Relaxed structures: Y2GaVO7

One point defect at a time was put into Y2GaVO7: O vacancy (site 1 of 5); Y vacancy. The perfect cell has 33 atoms. Its lattice was held, and the atoms relaxed.

A neutral O vacancy (site 1 of 5) in Y2GaVO7 (Cm), 33-atom cell, relaxed in PBEsol (Quantum ESPRESSO):
32
Lattice="-5.8625 0 -4.8835 -4.4546 -4.6175 4.9841 -4.4546 4.6175 4.9841" pbc="T T T"
V -4.553 -0.028 -2.906
O -6.213 0.209 -2.592
Ga -8.007 -0.004 -1.933
O -3.808 0.045 -1.307
O -8.249 -1.527 -0.873
O -8.279 1.507 -0.924
Y -6.78 -2.861 0.022
Y -10.254 -1.783 0.116
Y -10.266 1.738 0.064
Y -6.87 2.836 0.061
O -5.444 -1.455 1.118
O -8.928 3.174 1.082
O -5.484 1.424 1.155
O -9.964 -0.023 1.413
O -3.11 -0.017 1.388
V -5.682 -0.032 2.074
O -7.306 -0.064 2.482
Ga -9.128 -0.025 3.037
O -4.871 -0.062 3.615
O -11.818 -0.001 3.653
O -5.855 -3.077 4.039
O -9.299 1.508 4.035
O -5.879 3.057 3.956
O -9.337 -1.511 4.089
Y -7.857 -2.853 5.048
Y -7.834 2.872 5.001
O -6.473 -1.416 6.079
O -6.468 1.446 6.085
O -11.261 0.062 6.446
V -6.77 0.012 7
O -8.425 0.015 7.318
Ga -10.225 0.017 8.011

A neutral Y vacancy in Y2GaVO7 (Cm), 33-atom cell, spin-polarized, relaxed in PBEsol (Quantum ESPRESSO):
32
Lattice="-5.8625 0 -4.8835 -4.4546 -4.6175 4.9841 -4.4546 4.6175 4.9841" pbc="T T T"
V -4.361 -0.023 -3.005
O -5.961 0.305 -2.132
Ga -7.793 -0.02 -1.884
O -8.641 1.568 -1.446
O -3.96 -0.034 -1.19
O -8.184 -1.45 -0.836
Y -6.881 -2.928 0.092
O -9.064 -3.421 0.781
O -5.491 -1.47 1.175
O -5.356 1.341 1.189
O -9.961 0.05 1.301
O -9.102 3.1 1.321
O -2.76 -0.096 1.355
V -5.805 -0.006 2.066
O -7.449 0.098 2.433
Ga -9.304 0.054 2.986
O -11.641 0.052 3.542
O -8.851 -1.618 3.64
O -4.962 -0.015 3.585
O -5.98 3.077 4.009
O -5.913 -3.081 4.083
O -9.354 1.421 4.171
Y -4.403 -1.72 4.926
Y -4.456 1.782 4.897
Y -7.913 2.78 5.079
Y -7.824 -2.868 5.185
O -6.44 -1.377 6.057
O -6.481 1.435 6.092
O -11.419 0.187 6.723
V -6.747 0.008 7.031
O -8.415 0.003 7.406
Ga -10.17 0.012 8.091
